Relaxed structures: InGa4As2Sb3

In InGa4As2Sb3, one Sb atom in 9 (next to 4 Ga) was replaced by P or Se. All runs used one cell of 30 atoms, in which the atoms and the lattice relaxed.

InGa4As2Sb3 (Cm), relaxed in r2SCAN:
{"group": "Cm", "cell": {"a": 7.388, "b": 21.354, "c": 4.255, "beta": 125.13}, "sites": [["As", "4b", 0.2578, 0.1034, 0.2578], ["Ga", "4b", 0.0143, 0.1957, 0.0142], ["Ga", "4b", 0.4808, 0.1037, 0.9807], ["In", "2a", 0.0132, 0, 0.0134], ["Sb", "2a", 0.2185, 0.5, 0.2186], ["Sb", "4b", 0.2563, 0.2998, 0.2563]]}

InGa4As2Sb3 (Cm), relaxed in r2SCAN+D4:
{"group": "Cm", "cell": {"a": 7.356, "b": 21.267, "c": 4.236, "beta": 125.13}, "sites": [["As", "4b", 0.2579, 0.1034, 0.2579], ["Ga", "4b", 0.0143, 0.1957, 0.0142], ["Ga", "4b", 0.4807, 0.1038, 0.9807], ["In", "2a", 0.0135, 0, 0.0136], ["Sb", "2a", 0.2183, 0.5, 0.2184], ["Sb", "4b", 0.2563, 0.2998, 0.2562]]}

InGa4As2Sb3 (Cm), relaxed in HSE06:
{"group": "Cm", "cell": {"a": 7.399, "b": 21.381, "c": 4.259, "beta": 125.13}, "sites": [["As", "4b", 0.2427, 0.3968, 0.7428], ["Ga", "4b", 0.0188, 0.3964, 0.019], ["Ga", "4b", 0.4858, 0.3043, 0.9859], ["In", "2a", 0.4869, 0.5, 0.9867], ["Sb", "2a", 0.2802, 0, 0.78], ["Sb", "4b", 0.2441, 0.2002, 0.744]]}

InGa4As2Sb3 (Cm), relaxed in r2SCAN0:
{"group": "Cm", "cell": {"a": 7.345, "b": 21.227, "c": 4.227, "beta": 125.13}, "sites": [["As", "4b", 0.2573, 0.1032, 0.2572], ["Ga", "4b", 0.0143, 0.1957, 0.0143], ["Ga", "4b", 0.4811, 0.1036, 0.9808], ["In", "2a", 0.0134, 0, 0.0136], ["Sb", "2a", 0.2192, 0.5, 0.2195], ["Sb", "4b", 0.256, 0.2998, 0.256]]}

P substituting for Sb (next to 4 Ga) in InGa4As2Sb3 (Cm), 1 in 9, relaxed in r2SCAN:
30
Lattice="-4.2218 -0.0022 -5.9933 -8.4391 0.0025 5.9901 -2.1111 10.5999 -2.9925" pbc="T T T"
As -6.335 8.364 -7.456
Ga -8.443 8.396 -6.125
Ga -4.243 8.242 -6.002
In -4.202 0.021 -5.889
Ga -4.236 4.346 -5.805
Sb -4.217 10.546 -4.677
Sb -8.453 10.583 -4.668
Sb -8.411 6.359 -4.464
P -4.227 6.373 -4.458
As -4.219 2.267 -4.442
Ga -6.33 2.193 -3.096
Ga -6.179 6.448 -3.042
Ga -2.271 6.449 -3.029
Ga -10.545 6.441 -2.904
In -10.57 10.571 -2.883
Sb -6.303 4.275 -1.499
Sb -2.111 4.286 -1.457
As -6.298 8.38 -1.508
Sb -10.579 4.26 -1.421
As -10.58 8.367 -1.406
Ga -8.416 8.361 -0.15
In -4.22 0.021 0.092
Ga -4.223 4.15 0.085
Ga -8.423 4.17 0.061
Sb -8.433 10.57 1.295
As -8.434 2.2 1.53
Sb -8.469 6.352 1.541
As -4.232 2.209 1.57
Ga -10.532 2.194 2.897
Ga -6.352 2.202 2.909

P substituting for Sb (next to 4 Ga) in InGa4As2Sb3 (Cm), 1 in 9, relaxed in PBEsol:
30
Lattice="-4.2036 -0.0023 -5.9838 -8.4019 0.0026 5.98 -2.102 10.5769 -2.9877" pbc="T T T"
As -6.305 8.35 -7.445
Ga -8.405 8.375 -6.117
Ga -4.227 8.219 -5.992
In -4.184 0.023 -5.874
Ga -4.221 4.34 -5.791
Sb -4.199 10.522 -4.673
Sb -8.418 10.559 -4.661
Sb -8.375 6.341 -4.46
P -4.208 6.358 -4.452
As -4.2 2.26 -4.436
Ga -6.301 2.188 -3.091
Ga -6.15 6.437 -3.042
Ga -2.265 6.438 -3.026
Ga -10.498 6.428 -2.899
In -10.526 10.546 -2.87
Sb -6.275 4.27 -1.502
Sb -2.098 4.282 -1.458
As -6.269 8.364 -1.509
Sb -10.536 4.253 -1.418
As -10.535 8.352 -1.401
Ga -8.377 8.337 -0.153
In -4.201 0.024 0.098
Ga -4.204 4.138 0.084
Ga -8.384 4.159 0.059
Sb -8.395 10.543 1.289
As -8.396 2.192 1.526
Sb -8.433 6.335 1.539
As -4.214 2.202 1.57
Ga -10.486 2.192 2.893
Ga -6.326 2.199 2.907

P substituting for Sb (next to 4 Ga) in InGa4As2Sb3 (Cm), 1 in 9, relaxed in r2SCAN+D4:
30
Lattice="-4.2025 -0.0024 -5.9687 -8.4009 0.0027 5.9659 -2.1015 10.5563 -2.9799" pbc="T T T"
As -6.305 8.329 -7.424
Ga -8.404 8.361 -6.1
Ga -4.223 8.206 -5.978
In -4.183 0.022 -5.861
Ga -4.217 4.33 -5.78
Sb -4.196 10.502 -4.659
Sb -8.416 10.54 -4.649
As -4.199 2.259 -4.422
Sb -8.372 6.332 -4.445
P -4.207 6.347 -4.439
Ga -6.301 2.185 -3.084
Ga -6.15 6.422 -3.03
Ga -2.261 6.422 -3.017
Ga -10.497 6.413 -2.892
In -10.525 10.526 -2.868
Sb -6.275 4.258 -1.494
Sb -2.1 4.269 -1.451
As -6.269 8.345 -1.503
Sb -10.532 4.242 -1.415
As -10.533 8.332 -1.398
Ga -8.377 8.324 -0.151
In -4.2 0.023 0.092
Ga -4.204 4.133 0.085
Ga -8.384 4.153 0.06
Sb -8.397 10.525 1.288
As -8.395 2.191 1.524
Sb -8.431 6.326 1.535
As -4.213 2.201 1.565
Ga -10.483 2.186 2.886
Ga -6.324 2.194 2.897

P substituting for Sb (next to 4 Ga) in InGa4As2Sb3 (Cm), 1 in 9, relaxed in HSE06:
30
Lattice="-4.2263 -0.0021 -6.0008 -8.452 0.0022 6.0004 -2.1132 10.6128 -2.9967" pbc="T T T"
As -6.341 8.38 -7.467
Ga -8.452 8.409 -6.129
Ga -4.246 8.257 -6.01
In -4.21 0.021 -5.898
Ga -4.24 4.349 -5.814
Sb -8.464 10.597 -4.666
Sb -4.225 10.559 -4.675
Sb -8.42 6.366 -4.471
P -4.23 6.38 -4.466
As -4.223 2.263 -4.45
Ga -6.337 2.193 -3.098
Ga -6.189 6.456 -3.044
Ga -2.27 6.457 -3.032
Ga -10.558 6.449 -2.908
In -10.585 10.585 -2.887
Sb -6.312 4.28 -1.502
Sb -2.113 4.291 -1.461
As -6.307 8.394 -1.509
Sb -10.592 4.266 -1.424
As -10.593 8.383 -1.41
Ga -8.429 8.375 -0.146
In -4.228 0.019 0.093
Ga -8.435 4.174 0.063
Ga -4.229 4.155 0.085
Sb -8.446 10.584 1.308
As -8.445 2.197 1.533
Sb -8.48 6.36 1.542
As -4.237 2.205 1.569
Ga -10.547 2.194 2.906
Ga -6.361 2.202 2.916

P substituting for Sb (next to 4 Ga) in InGa4As2Sb3 (Cm), 1 in 9, relaxed in r2SCAN0:
30
Lattice="-4.1949 -0.0022 -5.9586 -8.3905 0.0023 5.959 -2.0976 10.5383 -2.9754" pbc="T T T"
As -6.294 8.32 -7.415
Ga -8.389 8.35 -6.087
Ga -4.215 8.199 -5.969
In -4.179 0.021 -5.858
Ga -4.209 4.317 -5.773
Sb -8.401 10.523 -4.636
Sb -4.197 10.485 -4.645
As -4.192 2.248 -4.42
Sb -8.359 6.323 -4.438
P -4.199 6.336 -4.434
Ga -6.29 2.179 -3.078
Ga -6.144 6.41 -3.02
Ga -2.253 6.41 -3.009
Ga -10.481 6.402 -2.886
In -10.505 10.51 -2.862
Sb -6.266 4.248 -1.49
Sb -2.097 4.259 -1.451
As -6.26 8.333 -1.497
Sb -10.514 4.235 -1.413
As -10.515 8.322 -1.399
Ga -8.367 8.317 -0.144
In -4.198 0.019 0.096
Ga -8.373 4.145 0.065
Ga -4.197 4.127 0.086
Sb -8.382 10.51 1.297
As -8.383 2.183 1.524
Sb -8.418 6.317 1.532
As -4.206 2.193 1.559
Ga -10.471 2.178 2.885
Ga -6.313 2.188 2.895

Se substituting for Sb (next to 4 Ga) in InGa4As2Sb3 (Cm), 1 in 9, relaxed in r2SCAN:
30
Lattice="-4.2996 -0.0019 -6.0476 -8.5272 0.0038 5.9968 -2.1513 10.6451 -3.0193" pbc="T T T"
As -6.464 8.431 -7.517
Ga -8.584 8.447 -6.189
In -4.29 0.027 -5.964
Ga -4.316 4.205 -5.958
Sb -8.578 10.641 -4.728
Sb -4.288 10.62 -4.704
As -4.289 2.243 -4.471
Sb -8.549 6.39 -4.529
Se -4.296 6.394 -4.488
Ga -6.439 2.196 -3.169
Ga -10.701 6.477 -2.965
Ga -6.409 6.473 -2.965
Ga -2.179 6.469 -2.953
In -10.722 10.633 -2.961
Sb -10.692 4.277 -1.485
Sb -6.39 4.253 -1.502
Sb -2.161 4.257 -1.472
As -10.696 8.42 -1.472
As -6.385 8.449 -1.509
Ga -12.845 8.41 -0.167
Ga -8.536 8.433 -0.181
Ga -8.541 4.177 0.046
In -4.289 0.025 0.058
Ga -4.283 4.158 0.087
Sb -8.537 10.636 1.288
As -8.531 2.205 1.517
Sb -8.55 6.392 1.504
As -4.277 2.206 1.565
Ga -10.658 2.192 2.839
Ga -6.423 2.211 2.878

Se substituting for Sb (next to 4 Ga) in InGa4As2Sb3 (Cm), 1 in 9, relaxed in PBEsol:
30
Lattice="-4.2867 -0.002 -6.0254 -8.4975 0.004 5.9719 -2.1449 10.6072 -3.0079" pbc="T T T"
As -6.444 8.405 -7.489
Ga -8.558 8.416 -6.167
In -4.274 0.029 -5.94
Ga -4.304 4.196 -5.933
Sb -8.551 10.601 -4.707
Sb -4.274 10.583 -4.684
As -4.275 2.233 -4.451
Sb -8.522 6.364 -4.516
Se -4.283 6.369 -4.475
Ga -6.42 2.187 -3.157
Ga -10.665 6.456 -2.958
Ga -6.383 6.452 -2.963
Ga -2.178 6.449 -2.949
In -10.689 10.592 -2.95
Sb -6.367 4.24 -1.501
Sb -2.155 4.244 -1.468
Sb -10.658 4.265 -1.482
As -10.66 8.393 -1.464
As -6.363 8.424 -1.505
Ga -12.805 8.375 -0.166
Ga -8.506 8.398 -0.186
Ga -8.512 4.16 0.04
In -4.276 0.028 0.059
Ga -4.27 4.139 0.085
Sb -8.507 10.594 1.28
As -8.501 2.193 1.509
Sb -8.52 6.365 1.496
As -4.264 2.195 1.565
Ga -10.621 2.185 2.826
Ga -6.404 2.204 2.869

Se substituting for Sb (next to 4 Ga) in InGa4As2Sb3 (Cm), 1 in 9, relaxed in r2SCAN+D4:
30
Lattice="-4.2824 -0.0019 -6.0199 -8.4922 0.0039 5.9687 -2.1428 10.599 -3.0054" pbc="T T T"
As -6.438 8.393 -7.482
Ga -8.55 8.41 -6.162
In -4.272 0.027 -5.935
Ga -4.3 4.19 -5.929
Sb -8.545 10.594 -4.706
Sb -4.27 10.573 -4.684
Sb -8.514 6.362 -4.508
Se -4.279 6.366 -4.468
As -4.272 2.235 -4.449
Ga -6.414 2.187 -3.156
Ga -10.658 6.449 -2.952
Ga -6.381 6.445 -2.954
Ga -2.172 6.441 -2.942
In -10.679 10.585 -2.945
Sb -6.363 4.235 -1.496
Sb -2.152 4.238 -1.465
Sb -10.65 4.259 -1.477
As -10.653 8.382 -1.462
As -6.358 8.413 -1.503
Ga -12.795 8.37 -0.167
Ga -8.5 8.395 -0.184
Ga -8.506 4.159 0.044
In -4.272 0.027 0.059
Ga -4.266 4.14 0.087
Sb -8.502 10.589 1.28
As -8.495 2.196 1.51
Sb -8.515 6.364 1.497
As -4.26 2.197 1.56
Ga -10.614 2.182 2.824
Ga -6.397 2.203 2.865

Se substituting for Sb (next to 4 Ga) in InGa4As2Sb3 (Cm), 1 in 9, relaxed in HSE06:
30
Lattice="-4.2967 -0.0026 -6.0458 -8.5635 0.0024 6.0249 -2.1482 10.644 -3.0184" pbc="T T T"
As -6.468 8.436 -7.514
Ga -8.591 8.447 -6.175
In -4.281 0.029 -5.968
Ga -4.306 4.201 -5.965
Sb -8.589 10.639 -4.706
Sb -4.292 10.62 -4.688
As -4.293 2.239 -4.466
Sb -8.562 6.388 -4.514
Se -4.297 6.391 -4.487
Ga -6.448 2.193 -3.156
Ga -6.415 6.467 -2.955
Ga -2.175 6.469 -2.957
Ga -10.72 6.475 -2.948
In -10.735 10.632 -2.943
Sb -6.406 4.249 -1.486
Sb -10.715 4.275 -1.467
Sb -2.169 4.257 -1.467
As -10.718 8.422 -1.452
As -6.4 8.448 -1.496
Ga -8.557 8.435 -0.159
Ga -12.874 8.414 -0.142
In -4.299 0.021 0.069
Ga -8.562 4.173 0.065
Ga -4.294 4.158 0.098
Sb -8.561 10.635 1.319
As -8.558 2.198 1.541
Sb -8.578 6.39 1.524
As -4.293 2.199 1.575
Ga -10.69 2.188 2.869
Ga -6.442 2.207 2.898
